IrNi2ZnB (P4/mmm)

IrNi2ZnB was derived from IrNi2InB (P4/mmm) by replacing In by Zn.

r2SCAN: meta-GGA DFT (our DFT code), gave the structure
HSE06: hybrid DFT (our DFT code), relaxed for itself
PBEsol: plane-wave DFT (our DFT code), relaxed for itself
PET-OMat-S: machine-learned potential, relaxed for itself

Computing times, on virtual CPUs of a shared AMD EPYC server
Method | k-points | One run
r2SCAN (our DFT code) | 9×9×9 | 37 s on 1 CPU
r2SCAN (VASP) | 9×9×9 | not given
PBEsol (our DFT code) | 9×9×9 | 27 s on 1 CPU
r2SCAN (our DFT code, second run) | 9×9×9 | 29 s on 1 CPU
OFR2 (VASP) | 9×9×9 | not given
HSE06 (our DFT code) | 7×7×7 | 46 s on 2 CPUs
HSEsol (our DFT code) | 7×7×7 | 38 s on 2 CPUs
PET-OMat-S | n/a | under 1 s on 1 CPU
One run is the wall time to compute the 5-atom cell from scratch, at fixed geometry with those k-points, plus any analysis of its bands, orbitals and charges, which differs between methods.

The properties listed below are for a state with no moment on Ni. HSE06 tends to make a metal's bands too wide and its moments too large, so a GGA is often nearer to measurement. The density of states is a broadened average over interpolated bands, and can be 20% or more from the value at the Fermi level itself.

Property | r2SCAN | HSE06 | PBEsol | PET-OMat-S
Formation energy (eV/atom) | −0.174 | −0.239 | −0.166 | −0.176
Volume per atom (Å³) | 11.65 | 11.65 | 11.54 | 11.98
Bulk modulus (GPa) | n/a | 207 | 215 | 193
Density of states at E_F (states/eV per atom) | 0.21 | 0.12 | 0.25 | n/a
Shear modulus (GPa) | n/a | 88 | 90 | 79
Debye temperature from elasticity (K) | n/a | 417 | 420 | 397
Highest phonon at Γ (cm⁻¹) | n/a | 730 | 719 | 713

It has no band gap in r2SCAN, and the states at the Fermi level are mainly Ni d and Ir d. It has none in HSE06 or HSEsol either.

At 0 K, HSE06 finds no imaginary vibration at the zone centre, though PET-OMat-S finds a vibration that is very soft or unstable.

data_IrNi2ZnB
_symmetry_space_group_name_H-M 'P4/mmm'
_symmetry_Int_Tables_number 123
_cell_length_a 3.814
_cell_length_b 3.814
_cell_length_c 4.005
_cell_angle_alpha 90
_cell_angle_beta 90
_cell_angle_gamma 90
loop_
_atom_site_label
_atom_site_fract_x
_atom_site_fract_y
_atom_site_fract_z
B1 0 0 0.5
Ni1 0 0.5 0.5
Zn1 0.5 0.5 0
Ir1 0 0 0